Relaxed structures: Pb2TiSnO6

One point defect at a time was put into Pb2TiSnO6: Pb vacancy (site 1 of 2); Pb vacancy (site 2 of 2). The perfect cell has 30 atoms. Its lattice was held, and the atoms relaxed.

Pb2TiSnO6 (R3), relaxed in r2SCAN+rVV10+SOC:
{"group": "R3", "cell": {"a": 5.301, "c": 19.566}, "sites": [["O", "9b", 0.039, 0.6942, 0.7773], ["O", "9b", 0.0392, 0.3464, 0.8895], ["Pb", "3a", 0, 0, 0.3856], ["Pb", "3a", 0, 0, 0.614], ["Sn", "3a", 0, 0, 0.8341], ["Ti", "3a", 0, 0, 0.1658]]}

Pb2TiSnO6 (R3), relaxed in HSE06 (doubtful: it relaxed to a cell whose proportions differ from the given one's by over 8%):
{"group": "R3", "cell": {"a": 5.281, "c": 23.408}, "sites": [["O", "9b", 0.0126, 0.6424, 0.5466], ["O", "9b", 0.0126, 0.3703, 0.4534], ["Pb", "3a", 0, 0, 0.4045], ["Pb", "3a", 0, 0, 0.5956], ["Sn", "3a", 0, 0, 0.1667], ["Ti", "3a", 0, 0, 0.8333]]}

A neutral Pb vacancy (site 1 of 2) in Pb2TiSnO6 (R3), 30-atom cell, relaxed in r2SCAN:
29
Lattice="0 -3.0633 6.9116 0 6.1265 6.9116 -7.9586 -4.5949 0" pbc="T T T"
O -6.201 -4.418 2.289
O -6.084 -1.59 2.434
O -0.991 1.474 2.424
Pb -2.633 -1.535 2.479
Sn -7.932 -4.576 3.417
Ti -5.451 -3.122 3.531
O -4.309 -1.592 4.285
O -1.88 -0.076 4.277
O -7.275 -6.149 4.54
O -4.342 -4.4 4.5
O -4.284 1.368 4.512
O -6.844 -3.32 4.606
Pb -2.646 -1.562 5.823
Pb -5.394 -0.024 8.012
Pb -7.95 -4.546 8.13
O -3.691 -2.854 9.019
O -3.657 2.831 9.024
O -0.595 4.614 9.062
O -6.347 -1.63 9.229
O -3.401 -0.091 9.17
O -0.87 1.658 9.37
Sn -5.323 -3.046 10.322
Sn -2.666 1.493 10.284
Ti -2.635 -1.372 10.419
Ti -7.83 -1.623 10.489
O -1.782 3.177 11.193
O -6.94 -2.735 11.541
O -2.12 -0.063 11.488
Pb -5.264 0.012 12.579

A neutral Pb vacancy (site 1 of 2) in Pb2TiSnO6 (R3), 30-atom cell, relaxed in PBEsol:
29
Lattice="0 -3.0769 6.5086 0 6.1539 6.5086 -7.9941 -4.6154 0" pbc="T T T"
O -6.233 -4.409 2.072
O -6.096 -1.603 2.233
O -1.006 1.476 2.214
Pb -2.634 -1.545 2.347
Sn -7.969 -4.597 3.213
Ti -5.475 -3.136 3.336
O -4.338 -1.608 4.095
O -1.895 -0.067 4.08
O -7.31 -6.177 4.347
O -4.36 -4.407 4.286
O -4.288 1.365 4.305
O -6.868 -3.345 4.415
Pb -2.659 -1.585 5.666
Pb -5.474 -0.033 7.416
Pb -7.978 -4.541 7.548
O -3.693 -2.872 8.403
O -3.681 2.859 8.413
O -3.407 -0.107 8.533
O -0.59 4.622 8.473
O -6.405 -1.661 8.622
O -0.868 1.682 8.785
Sn -5.34 -3.057 9.71
Sn -2.686 1.497 9.656
Ti -2.648 -1.376 9.805
Ti -7.863 -1.626 9.913
O -1.784 3.183 10.601
O -2.152 -0.063 10.876
O -6.947 -2.731 10.964
Pb -5.258 0.016 11.965

A neutral Pb vacancy (site 1 of 2) in Pb2TiSnO6 (R3), 30-atom cell, relaxed in r2SCAN+rVV10+SOC:
29
Lattice="0 -3.0604 6.5221 0 6.1208 6.5221 -7.9511 -4.5906 0" pbc="T T T"
O -6.194 -4.412 2.098
O -6.075 -1.588 2.235
O -0.991 1.477 2.224
Pb -2.621 -1.536 2.295
Sn -7.925 -4.567 3.222
Ti -5.444 -3.114 3.344
O -4.309 -1.592 4.093
O -1.88 -0.077 4.079
O -7.264 -6.142 4.347
O -4.333 -4.386 4.307
O -4.277 1.364 4.319
O -6.842 -3.309 4.416
Pb -2.642 -1.579 5.649
Pb -5.433 -0.04 7.43
Pb -7.939 -4.511 7.546
O -3.683 -2.858 8.433
O -3.657 2.835 8.441
O -0.589 4.607 8.484
O -3.402 -0.098 8.587
O -6.353 -1.644 8.654
O -0.87 1.664 8.793
Sn -5.315 -3.044 9.74
Sn -2.667 1.487 9.693
Ti -2.629 -1.37 9.843
Ti -7.824 -1.62 9.929
O -1.781 3.168 10.61
O -2.116 -0.059 10.91
O -6.929 -2.742 10.972
Pb -5.234 0.023 12.005

A neutral Pb vacancy (site 1 of 2) in Pb2TiSnO6 (R3), 30-atom cell, relaxed in HSE06 (doubtful: it relaxed to a cell whose proportions differ from the given one's by over 8%):
29
Lattice="0 -3.0489 7.8026 0 6.0978 7.8026 -7.9213 -4.5734 0" pbc="T T T"
O -6.165 -4.406 2.73
O -6.059 -1.587 2.876
Pb -2.633 -1.526 2.913
O -0.987 1.468 2.873
Sn -7.892 -4.556 3.847
Ti -5.423 -3.113 3.963
O -4.285 -1.583 4.717
O -1.87 -0.075 4.715
O -4.328 -4.391 4.943
O -4.274 1.367 4.945
O -6.805 -3.304 5.026
Pb -2.638 -1.53 6.233
Pb -5.311 -0.007 9.345
Pb -7.92 -4.557 9.465
O -3.669 -2.848 10.367
O -3.627 2.82 10.374
O -0.62 4.597 10.387
O -6.305 -1.607 10.543
O -3.381 -0.085 10.522
O -0.871 1.646 10.689
Sn -5.305 -3.03 11.644
Sn -2.647 1.488 11.636
Ti -7.793 -1.613 11.782
Ti -2.626 -1.367 11.757
O -1.772 3.173 12.522
O -6.927 -2.715 12.836
O -2.104 -0.075 12.819
O -7.238 -0.025 12.76
Pb -5.269 0.001 13.895

A neutral Pb vacancy (site 2 of 2) in Pb2TiSnO6 (R3), 30-atom cell, relaxed in r2SCAN:
29
Lattice="0 -3.0633 6.9116 0 6.1265 6.9116 -7.9586 -4.5949 0" pbc="T T T"
O -6.274 -4.401 2.403
O -6.302 -1.586 2.628
O -0.875 1.659 2.63
Ti -5.165 -3.124 3.367
Sn -7.957 -4.622 3.524
Sn -5.276 0.016 3.512
Pb -0.018 3.075 4.436
O -4.528 -1.603 4.478
O -1.776 0.119 4.486
O -4.408 -4.415 4.594
O -4.268 1.438 4.625
O -7.216 -6.202 4.65
O -6.972 -3.295 4.806
O -6.911 0.214 4.801
Pb -2.66 -1.58 5.694
Pb -0.002 0.028 8.003
Pb -5.351 -0.022 8.159
O -3.652 -2.739 9.225
O -3.779 2.809 9.193
O -0.526 4.53 9.241
O -6.321 -1.701 9.321
O -3.344 -0.039 9.282
O -0.769 1.465 9.543
Ti -2.772 -1.626 10.287
Ti -0.007 3.234 10.324
Sn -2.685 1.543 10.373
O -1.67 2.996 11.364
O -2.059 0.02 11.661
Pb -5.224 0.023 12.726

A neutral Pb vacancy (site 2 of 2) in Pb2TiSnO6 (R3), 30-atom cell, relaxed in PBEsol:
29
Lattice="0 -3.0769 6.5086 0 6.1539 6.5086 -7.9941 -4.6154 0" pbc="T T T"
O -6.306 -4.407 2.209
O -6.323 -1.603 2.419
O -0.89 1.665 2.421
Ti -5.192 -3.142 3.172
Sn -5.297 0.015 3.31
Sn -0.001 -0.026 3.326
Pb -0.026 3.095 4.168
O -4.563 -1.618 4.277
O -1.785 0.13 4.29
O -4.415 -4.405 4.398
O -4.266 1.424 4.443
O -7.261 -6.233 4.477
O -7.014 -3.301 4.616
O -6.94 0.208 4.606
Pb -2.675 -1.611 5.471
Pb -7.988 -4.572 7.362
Pb -5.411 -0.03 7.565
O -3.668 -2.735 8.615
O -3.82 2.818 8.565
O -0.498 4.546 8.633
O -6.361 -1.721 8.722
O -3.364 -0.049 8.67
O -0.764 1.482 8.924
Ti -2.781 -1.626 9.687
Ti -7.991 -1.36 9.736
Sn -2.699 1.549 9.742
O -1.669 3 10.737
O -2.078 0.016 11.035
Pb -5.201 0.03 12.113

A neutral Pb vacancy (site 2 of 2) in Pb2TiSnO6 (R3), 30-atom cell, relaxed in r2SCAN+rVV10+SOC:
29
Lattice="0 -3.0604 6.5221 0 6.1208 6.5221 -7.9511 -4.5906 0" pbc="T T T"
O -6.267 -4.395 2.21
O -6.29 -1.586 2.428
O -0.877 1.658 2.438
Ti -5.165 -3.117 3.173
Sn -5.269 0.014 3.309
Sn -0.003 -0.028 3.319
Pb -0.027 3.077 4.234
O -4.531 -1.601 4.291
O -1.772 0.118 4.299
O -7.207 -6.195 4.449
O -4.394 -4.397 4.395
O -4.264 1.431 4.43
O -6.967 -3.285 4.605
O -6.905 0.212 4.602
Pb -2.66 -1.607 5.499
Pb -0.001 0.044 7.405
Pb -5.366 -0.03 7.568
O -3.641 -2.745 8.639
O -3.779 2.818 8.598
O -0.525 4.525 8.643
O -6.32 -1.71 8.727
O -3.346 -0.045 8.697
O -0.768 1.465 8.956
Ti -2.765 -1.626 9.707
Ti -0.005 3.235 9.738
Sn -2.686 1.543 9.768
O -1.667 2.989 10.766
O -2.064 0.02 11.068
Pb -5.183 0.036 12.138

A neutral Pb vacancy (site 2 of 2) in Pb2TiSnO6 (R3), 30-atom cell, relaxed in HSE06 (doubtful: it relaxed to a cell whose proportions differ from the given one's by over 8%):
29
Lattice="0 -3.0489 7.8026 0 6.0978 7.8026 -7.9213 -4.5734 0" pbc="T T T"
O -6.239 -4.388 2.857
O -6.276 -1.58 3.083
O -0.869 1.653 3.085
Ti -5.141 -3.113 3.832
Sn -7.919 -4.606 3.969
Sn -5.251 0.018 3.963
O -4.504 -1.593 4.926
O -1.767 0.12 4.928
Pb -0.007 3.054 4.89
O -4.399 -4.407 5.061
O -4.255 1.44 5.073
O -6.942 -3.276 5.238
Pb -2.643 -1.541 6.141
Pb -0.001 0.006 9.373
Pb -5.292 -0.006 9.514
O -3.628 -2.717 10.581
O -3.326 -0.031 10.648
O -3.761 2.793 10.571
O -0.534 4.5 10.589
O -6.283 -1.68 10.663
O -0.769 1.452 10.889
Ti -2.765 -1.615 11.639
Sn -2.673 1.538 11.749
Ti -0.01 3.21 11.652
O -1.657 2.991 12.72
O -7.183 -0.08 12.886
O -6.889 -2.844 13.036
O -2.021 0.023 13.017
Pb -5.252 0.007 14.063
